Relaxed structures: HfTiO4

One point defect at a time was put into HfTiO4: Hf vacancy; Ti-on-Hf antisite; Ti interstitial. The perfect cell has 24 atoms. Its lattice was held, and the atoms relaxed.

HfTiO4 (Pnc2), relaxed in PBEsol:
{"group": "Pnc2", "cell": {"a": 5.011, "b": 4.754, "c": 5.63}, "sites": [["Hf", "2b", 0.5, 0, 0.8193], ["O", "4c", 0.1633, 0.2429, 0.8864], ["O", "4c", 0.3176, 0.711, 0.611], ["Ti", "2a", 0, 0, 0.1857]]}

A neutral Hf vacancy in HfTiO4 (Pnc2), 24-atom cell, spin-polarized, relaxed in PBEsol:
23
Lattice="-5.0106 4.7545 0 5.0106 4.7545 0 0 -4.7545 -5.6299" pbc="T T T"
O 1.568 -1.068 -5.009
O -3.395 -0.931 -4.994
O -1.616 0.931 -4.994
O 3.442 1.068 -5.009
Ti 0.121 -0.076 -4.644
Ti -0.121 4.83 -4.644
Hf -2.507 2.347 -3.863
Hf 2.507 2.407 -3.863
O -0.796 -1.255 -3.429
O 0.874 1.129 -3.428
O -4.215 1.255 -3.429
O -0.874 3.625 -3.428
O -1.421 1.359 -2.327
O 1.421 3.396 -2.327
O 3.31 1.479 -2.152
O -3.31 3.276 -2.152
Ti 0 7.132 -1.915
Ti 0 2.377 -1.692
Hf -2.505 4.754 -1.04
O 0.868 1.177 -0.582
O -0.868 3.577 -0.582
O 0.489 5.985 -0.518
O -0.489 8.278 -0.518

A neutral Hf vacancy in HfTiO4 (Pnc2), 24-atom cell, spin-polarized, relaxed in r2SCAN:
23
Lattice="-5.0301 4.7575 0 5.0301 4.7575 0 0 -4.7575 -5.653" pbc="T T T"
O 1.566 -1.049 -4.995
O -1.573 0.983 -5.027
O 3.464 1.049 -4.995
O 1.573 3.774 -5.027
Ti 0.119 -0.058 -4.652
Ti -0.119 4.816 -4.652
Hf -2.471 2.393 -3.9
Hf 2.471 2.365 -3.9
O -0.822 -1.267 -3.448
O 0.805 1.177 -3.422
O -4.208 1.267 -3.448
O -0.805 3.581 -3.422
O -1.517 1.316 -2.258
O 1.517 3.441 -2.258
O 3.326 1.46 -2.174
O -3.326 3.298 -2.174
Ti 0 7.136 -2.06
Ti 0 2.379 -1.705
Hf -2.515 4.757 -1.002
O 0.886 1.217 -0.598
O -0.886 3.54 -0.598
O 0.512 5.959 -0.551
O -0.512 8.314 -0.551

A neutral Ti-on-Hf antisite in HfTiO4 (Pnc2), 24-atom cell, relaxed in PBEsol:
24
Lattice="-5.0106 4.7545 0 5.0106 4.7545 0 0 -4.7545 -5.6299" pbc="T T T"
O 1.646 -0.993 -5.016
O -1.567 1.003 -5.002
O 3.364 0.993 -5.016
O 1.567 3.751 -5.002
Ti 0.06 0 -4.606
Ti -0.06 4.755 -4.606
Hf -2.526 2.343 -3.816
Hf 2.526 2.412 -3.816
O -0.763 -1.237 -3.497
O -4.248 1.237 -3.497
O 0.822 1.261 -3.449
O -0.822 3.493 -3.449
O -3.413 3.368 -2.178
O -1.598 6.141 -2.178
O -1.648 1.289 -2.111
O 1.648 3.465 -2.111
Ti 0 2.377 -1.779
Ti 0 7.132 -1.756
Hf -2.505 4.754 -0.999
Ti 2.505 4.755 -0.992
O 0.815 1.164 -0.652
O -0.815 3.59 -0.652
O 4.137 3.653 -0.69
O 0.874 5.856 -0.69

A neutral Ti-on-Hf antisite in HfTiO4 (Pnc2), 24-atom cell, relaxed in r2SCAN:
24
Lattice="-5.0301 4.7575 0 5.0301 4.7575 0 0 -4.7575 -5.653" pbc="T T T"
O 1.65 -0.996 -5.034
O -1.575 1.006 -5.022
O 3.38 0.996 -5.034
O 1.575 3.751 -5.022
Ti 0.059 0.001 -4.623
Ti -0.059 4.756 -4.623
Hf -2.536 2.345 -3.829
Hf 2.536 2.413 -3.829
O -0.769 -1.235 -3.516
O -4.261 1.235 -3.516
O 0.826 1.261 -3.466
O -0.826 3.496 -3.466
O -3.428 3.375 -2.187
O -1.602 6.14 -2.187
O -1.656 1.287 -2.119
O 1.656 3.47 -2.119
Ti 0 2.379 -1.782
Ti 0 7.136 -1.764
Hf -2.515 4.757 -0.999
Ti 2.515 4.757 -0.993
O 0.82 1.166 -0.66
O -0.82 3.592 -0.66
O 4.153 3.652 -0.693
O 0.877 5.863 -0.693

A neutral Ti interstitial in HfTiO4 (Pnc2), 24-atom cell, spin-polarized, relaxed in PBEsol:
25
Lattice="-5.0106 4.7545 0 5.0106 4.7545 0 0 -4.7545 -5.6299" pbc="T T T"
O 1.653 -1.075 -5.011
O -1.526 0.965 -5.011
O 3.459 1.012 -4.965
O 1.679 3.633 -4.965
Ti 0.064 4.7 -4.761
Ti 0.064 -0.055 -4.668
Hf -2.442 2.322 -3.866
Hf 2.569 2.322 -3.761
O -0.757 -1.264 -3.428
O -4.115 1.201 -3.441
O 0.884 1.154 -3.428
O -0.768 3.444 -3.441
O -1.591 1.268 -2.219
O -3.292 3.377 -2.219
O 1.636 3.4 -2.156
O -1.509 5.999 -2.156
Ti 0.064 4.7 -2.137
Ti 0.042 2.167 -1.904
Ti 0.086 7.232 -1.904
Hf -2.53 4.684 -0.92
Hf 2.658 4.715 -0.92
O -0.757 3.57 -0.657
O 0.884 5.829 -0.657
O 0.873 1.124 -0.578
O -0.746 8.275 -0.578

A neutral Ti interstitial in HfTiO4 (Pnc2), 24-atom cell, spin-polarized, relaxed in r2SCAN (doubtful):
25
Lattice="-5.0301 4.7575 0 5.0301 4.7575 0 0 -4.7575 -5.653" pbc="T T T"
O 1.675 -1.079 -5.029
O -1.547 0.969 -5.029
O 3.482 1.013 -4.996
O 1.676 3.635 -4.996
Ti 0.064 4.702 -4.784
Ti 0.064 -0.055 -4.688
Hf -2.451 2.324 -3.876
Hf 2.579 2.324 -3.791
O -4.134 1.202 -3.458
O -0.768 3.446 -3.458
O -0.793 -1.295 -3.378
O 0.921 1.185 -3.378
O -1.59 1.262 -2.229
O -3.313 3.385 -2.229
O 1.649 3.414 -2.157
O -1.521 5.991 -2.157
Ti 0.064 4.702 -2.148
Ti 0.049 2.163 -1.926
Ti 0.079 7.242 -1.926
Hf -2.55 4.695 -0.926
Hf 2.678 4.709 -0.926
O -0.783 3.58 -0.698
O 0.911 5.825 -0.698
O 0.873 1.12 -0.578
O -0.745 8.285 -0.578
